Relaxed structures: Ga2S3

In Ga2S3, one Ga atom in 12 (site 2 of 2) was replaced by B, Na or Rh. All runs used one cell of 30 atoms, in which the atoms and the lattice relaxed.

Ga2S3 (P61), relaxed in r2SCAN+SOC:
{"group": "P6_1", "cell": {"a": 6.477, "c": 18.144}, "sites": [["Ga", "6a", 0.0056, 0.3314, 0], ["Ga", "6a", 0.0183, 0.3641, 0.6636], ["S", "6a", 0.0013, 0.3455, 0.8721], ["S", "6a", 0.0133, 0.6742, 0.7112], ["S", "6a", 0.0151, 0.334, 0.5363]]}

Ga2S3 (P61), relaxed in B3LYP:
{"group": "P6_1", "cell": {"a": 6.656, "c": 18.44}, "sites": [["Ga", "6a", 0.006, 0.3321, 0.9998], ["Ga", "6a", 0.0217, 0.3665, 0.663], ["S", "6a", 0.0021, 0.3353, 0.8726], ["S", "6a", 0.0269, 0.6746, 0.7118], ["S", "6a", 0.0271, 0.3449, 0.536]]}

B substituting for Ga (site 2 of 2) in Ga2S3 (P61), 1 in 12, relaxed in HSE06:
30
Lattice="6.4451 0.0069 0.0087 -3.2166 5.5585 0.0227 0.0245 0.088 17.9714" pbc="T T T"
Ga -1.018 1.87 0.032
S 4.208 0.028 0.689
S 4.214 3.76 0.668
S 1.06 1.881 0.757
Ga 4.301 0.036 3.022
Ga 4.258 3.567 2.977
S -1.139 5.502 3.72
S 5.339 1.826 3.78
S 2.088 3.636 3.751
Ga -0.96 5.46 6.035
Ga 2.127 3.75 6.08
S 1.066 1.786 6.736
S 4.328 3.605 6.79
S 1.091 5.541 6.837
Ga 1.21 1.939 9.048
Ga 4.252 3.705 9.126
S -0.943 5.552 9.676
S -0.962 1.883 9.946
S 2.189 3.729 9.876
B -0.956 2.044 11.911
Ga -1.006 5.539 11.971
S 4.461 0.427 12.543
S 0.888 1.845 12.563
S -1.757 3.547 12.688
Ga 4.209 0.316 14.845
Ga 1.046 1.975 14.89
S 2.12 3.935 15.547
S 2.135 0.178 15.579
S -1.104 2.106 15.695
Ga 2.032 3.761 17.872

B substituting for Ga (site 2 of 2) in Ga2S3 (P61), 1 in 12, relaxed in PBEsol:
30
Lattice="6.3422 0.0037 0.006 -3.1679 5.4736 0.0218 0.0168 0.0802 17.8246" pbc="T T T"
Ga -0.999 1.839 0.036
S 4.073 0.026 0.664
S -2.155 3.758 0.654
S 1.081 1.796 0.76
Ga 4.23 0.031 2.994
Ga 4.192 3.517 2.961
S 2.01 3.517 3.7
S -1.161 5.482 3.685
S 5.314 1.796 3.753
Ga 2.089 3.688 6.026
Ga -0.953 5.385 5.993
S 0.974 1.756 6.675
S 4.289 3.482 6.707
S 4.269 0.033 6.764
Ga 1.181 1.906 8.98
Ga 4.185 3.649 9.037
S -0.86 5.464 9.581
S 2.123 3.728 9.786
S -0.984 1.799 9.859
B -0.963 1.99 11.822
Ga -1.006 5.447 11.88
S 4.421 0.353 12.445
S 0.894 1.874 12.442
S -1.803 3.472 12.593
Ga 4.135 0.293 14.743
Ga 1.018 1.937 14.773
S 2.149 3.865 15.417
S 2.058 0.11 15.462
S -1.13 2.134 15.558
Ga 2.008 3.693 17.736

B substituting for Ga (site 2 of 2) in Ga2S3 (P61), 1 in 12, relaxed in r2SCAN:
30
Lattice="6.411 0.0058 0.0068 -3.2005 5.5308 0.0213 0.0191 0.0803 17.9556" pbc="T T T"
Ga -1.01 1.857 0.03
S 4.172 0.024 0.684
S 4.205 3.754 0.667
S 1.065 1.856 0.76
Ga 4.282 0.036 3.014
Ga 4.241 3.551 2.974
S 2.069 3.604 3.741
S -1.14 5.493 3.714
S 5.327 1.816 3.777
Ga -0.955 5.439 6.027
Ga 2.115 3.733 6.067
S 1.042 1.779 6.726
S 4.313 3.574 6.773
S 1.093 5.527 6.83
Ga 1.195 1.929 9.036
Ga 4.226 3.686 9.104
S -0.928 5.525 9.664
S -0.972 1.858 9.929
S 2.168 3.722 9.86
B -0.967 2.031 11.905
Ga -1.013 5.507 11.958
S 4.436 0.391 12.538
S 0.889 1.851 12.554
S -1.788 3.526 12.675
Ga 4.179 0.293 14.839
Ga 1.037 1.949 14.882
S 2.124 3.901 15.534
S 2.11 0.151 15.58
S -1.112 2.094 15.68
Ga 2.024 3.73 17.858

B substituting for Ga (site 2 of 2) in Ga2S3 (P61), 1 in 12, relaxed in r2SCAN+SOC:
30
Lattice="6.4112 0.0058 0.0067 -3.2006 5.5311 0.0215 0.0189 0.0806 17.9553" pbc="T T T"
Ga -1.01 1.858 0.029
S 4.173 0.025 0.684
S 4.206 3.754 0.666
S 1.065 1.857 0.76
Ga 4.282 0.036 3.013
Ga 4.241 3.551 2.973
S 2.069 3.605 3.741
S -1.14 5.493 3.714
S 5.327 1.817 3.777
Ga -0.955 5.439 6.027
Ga 2.115 3.733 6.066
S 1.042 1.779 6.725
S 4.313 3.574 6.773
S 1.093 5.526 6.83
Ga 1.195 1.93 9.036
Ga 4.226 3.686 9.104
S -0.929 5.525 9.664
S -0.972 1.858 9.929
S 2.168 3.722 9.859
B -0.967 2.032 11.905
Ga -1.013 5.508 11.958
S 4.435 0.392 12.538
S 0.889 1.851 12.554
S -1.787 3.527 12.675
Ga 4.179 0.293 14.839
Ga 1.037 1.949 14.882
S 2.124 3.901 15.534
S 2.111 0.152 15.582
S -1.112 2.094 15.68
Ga 2.024 3.731 17.858

B substituting for Ga (site 2 of 2) in Ga2S3 (P61), 1 in 12, relaxed in B3LYP:
30
Lattice="6.5693 0.0095 0.0094 -3.2765 5.6623 0.0242 0.0265 0.0944 18.2656" pbc="T T T"
Ga -1.041 1.906 0.019
S 4.326 0.034 0.709
S 4.269 3.796 0.679
S 1.047 1.959 0.774
Ga 4.337 3.629 3.019
Ga 4.385 0.042 3.065
S 2.149 3.743 3.821
S -1.14 5.569 3.78
S 5.389 1.861 3.852
Ga -0.974 5.554 6.127
Ga 2.168 3.824 6.174
S 1.129 1.822 6.848
S 4.391 3.71 6.913
S 1.088 5.602 6.956
Ga 1.243 1.978 9.192
Ga 4.332 3.778 9.274
S -1 5.657 9.842
S 2.258 3.758 10.048
S -0.956 1.956 10.119
B -0.954 2.107 12.105
Ga -1.015 5.644 12.156
S 4.533 0.476 12.745
S 0.895 1.853 12.779
S -1.735 3.623 12.898
Ga 4.289 0.333 15.075
Ga 1.072 2.012 15.13
S 2.204 0.229 15.843
S 2.122 4.014 15.805
S -1.102 2.11 15.952
Ga 2.06 3.839 18.162

Na substituting for Ga (site 2 of 2) in Ga2S3 (P61), 1 in 12, relaxed in HSE06:
30
Lattice="6.5129 0.0173 -0.088 -3.2411 5.7639 -0.0484 -0.2483 -0.3014 18.2248" pbc="T T T"
Ga 5.44 1.747 -0.078
Ga 1.967 3.651 -0.043
S 1.053 1.752 0.626
S 4.232 3.646 0.555
S 1.023 5.647 0.619
Ga 4.333 3.585 2.9
Ga 4.348 -0.029 3.024
S 2.142 3.764 3.619
S -1.116 5.556 3.606
S 5.369 1.808 3.704
Ga -0.924 5.633 5.947
Ga 2.171 3.819 5.979
S 1.258 1.81 6.678
S -2.128 3.814 6.68
S 1.122 5.591 6.759
Ga 1.232 1.951 9.044
Ga -2.104 3.722 9.015
S -0.94 1.896 9.555
S 2.1 -0.075 9.902
S 2.423 3.615 9.93
Na 4.835 2.207 12.009
Ga 1.91 0.103 12.201
S 0.853 5.484 12.666
S 0.999 2.06 12.854
S -2.395 4.423 13.663
Ga 0.762 5.344 14.85
Ga 0.693 1.596 14.994
S -1.574 5.249 15.378
S 5.03 1.449 15.807
S 1.715 3.469 15.881

Na substituting for Ga (site 2 of 2) in Ga2S3 (P61), 1 in 12, relaxed in PBEsol:
30
Lattice="6.3869 0.0024 -0.0716 -3.1914 5.6874 -0.0449 -0.1992 -0.2624 18.0487" pbc="T T T"
Ga 5.344 1.706 -0.071
Ga 1.95 3.59 -0.016
S 1.09 1.645 0.594
S 4.208 3.643 0.56
S 0.934 5.558 0.614
Ga 4.269 3.54 2.9
Ga 4.286 -0.028 3.01
S 2.062 3.649 3.575
S -1.132 5.555 3.58
S -1.027 1.78 3.751
Ga 2.125 3.758 5.934
Ga -0.914 5.57 5.914
S 1.146 1.782 6.622
S -2.047 3.691 6.602
S 1.14 5.572 6.711
Ga -2.083 3.664 8.941
Ga 1.177 1.91 8.981
S -0.991 1.796 9.503
S 2.143 -0.082 9.78
S 2.305 3.628 9.849
Na 4.763 2.219 11.979
Ga 1.901 0.113 12.074
S 0.888 5.381 12.532
S 1.087 2.116 12.712
S -2.409 4.402 13.539
Ga 0.781 5.3 14.721
Ga 0.738 1.623 14.851
S -1.547 5.186 15.265
S 4.935 1.525 15.643
S 1.797 3.466 15.74

Na substituting for Ga (site 2 of 2) in Ga2S3 (P61), 1 in 12, relaxed in r2SCAN:
30
Lattice="6.4642 0.017 -0.0941 -3.2169 5.7281 -0.042 -0.264 -0.2894 18.1862" pbc="T T T"
Ga 5.402 1.735 -0.087
Ga 1.96 3.622 -0.042
S 1.063 1.714 0.62
S 4.22 3.644 0.552
S 0.995 5.609 0.612
Ga 4.309 3.57 2.895
Ga 4.318 -0.026 3.007
S 2.115 3.723 3.606
S -1.117 5.548 3.606
S 5.355 1.798 3.692
Ga -0.914 5.608 5.944
Ga 2.158 3.799 5.963
S 1.227 1.805 6.668
S -2.095 3.772 6.667
S 1.13 5.575 6.755
Ga 1.224 1.939 9.033
Ga -2.084 3.7 9
S -0.942 1.863 9.545
S 2.118 -0.076 9.874
S 2.401 3.614 9.921
Na 4.724 2.222 11.964
Ga 1.87 0.098 12.17
S 0.835 5.457 12.648
S 0.956 2.056 12.811
S -2.419 4.384 13.639
Ga 0.733 5.324 14.829
Ga 0.661 1.603 14.955
S -1.6 5.214 15.363
S 4.951 1.478 15.767
S 1.701 3.457 15.848

Na substituting for Ga (site 2 of 2) in Ga2S3 (P61), 1 in 12, relaxed in r2SCAN+SOC:
30
Lattice="6.4662 0.0177 -0.0962 -3.2172 5.7281 -0.0421 -0.2702 -0.2934 18.1882" pbc="T T T"
Ga 5.403 1.734 -0.089
Ga 1.96 3.621 -0.043
S 1.063 1.713 0.619
S 4.221 3.643 0.551
S 0.996 5.608 0.611
Ga 4.312 3.57 2.893
Ga 4.321 -0.026 3.006
S 2.119 3.724 3.606
S -1.115 5.548 3.606
S 5.358 1.798 3.691
Ga -0.91 5.609 5.943
Ga 2.162 3.8 5.961
S 1.232 1.807 6.669
S -2.093 3.774 6.667
S 1.134 5.576 6.755
Ga 1.229 1.941 9.033
Ga -2.08 3.702 8.999
S -0.937 1.865 9.543
S 2.119 -0.075 9.876
S 2.408 3.612 9.924
Na 4.707 2.217 11.953
Ga 1.861 0.094 12.172
S 0.825 5.455 12.651
S 0.94 2.05 12.811
S -2.427 4.378 13.639
Ga 0.722 5.32 14.832
Ga 0.649 1.598 14.955
S -1.611 5.209 15.364
S 4.943 1.473 15.768
S 1.69 3.451 15.849

Na substituting for Ga (site 2 of 2) in Ga2S3 (P61), 1 in 12, relaxed in B3LYP:
30
Lattice="6.6543 0.019 -0.0864 -3.3103 5.8603 -0.0563 -0.2453 -0.3242 18.5294" pbc="T T T"
Ga 5.552 1.781 -0.086
Ga 1.997 3.713 -0.059
S 4.288 3.673 0.567
S 1.08 5.743 0.628
S 1.033 1.831 0.657
Ga 4.41 3.638 2.944
Ga 4.433 -0.034 3.069
S 2.206 3.864 3.693
S -1.122 5.608 3.663
S 5.415 1.835 3.785
Ga -0.948 5.719 6.037
Ga 2.212 3.892 6.079
S 1.319 1.841 6.783
S -2.211 3.921 6.807
S 1.105 5.643 6.881
Ga 1.259 1.996 9.181
Ga -2.158 3.79 9.166
S -0.937 1.972 9.701
S 2.102 -0.071 10.08
S 2.493 3.644 10.084
Na 5.039 2.19 12.198
Ga 1.982 0.091 12.4
S 0.882 5.587 12.88
S 1.037 2.05 13.082
S -2.374 4.463 13.863
Ga 0.796 5.421 15.085
Ga 0.729 1.599 15.242
S -1.577 5.318 15.605
S 5.177 1.425 16.075
S 1.738 3.504 16.141
